Trigonal PbHfO2 from first principles

This crystal was built from SrHfO2 (R3m; itself made from GdO by substitution) by replacing Sr by Pb.

We optimised the atoms and lattice with plane-wave PBEsol in VASP, keeping the symmetry.

Computing times, on virtual CPUs of a shared server
Method | k-points | One run
PBEsol (VASP) | 12×12×12 | 2.7 min on 1 CPU
r2SCAN (VASP) | 12×12×12 | 5.1 min on 2 CPUs
One run is the wall time to compute the 4-atom cell from scratch, at fixed geometry with those k-points, plus any analysis of its bands, orbitals and charges, which differs between methods.

A machine-learned potential finds that this structure, once disturbed, distorts and gains at least 258 meV per atom. The Fermi velocity is from interpolated bands, which at times puts it 10 to 20% too low. The density of states is a broadened average over interpolated bands, and can be 20% or more from the value at the Fermi level itself.

Method | Formation energy (eV/atom) | Volume per atom (Å³) | Density of states at E_F (states/eV per atom) | Mean Fermi velocity (10⁵ m/s)
PBEsol | −1.986 | 18.11 | 0.36 | 5.8

It has no band gap in PBEsol. The machine-learned potential MACE-MPA-0 has no result, as it relaxes the crystal to another structure.

data_PbHfO2
_symmetry_space_group_name_H-M 'R3m'
_symmetry_Int_Tables_number 160
_cell_length_a 3.536
_cell_length_b 3.536
_cell_length_c 20.074
_cell_angle_alpha 90
_cell_angle_beta 90
_cell_angle_gamma 120
loop_
_atom_site_label
_atom_site_fract_x
_atom_site_fract_y
_atom_site_fract_z
O1 0 0 0.9106
O2 0 0 0.3456
Pb1 0 0 0.4907
Hf1 0 0 0.0031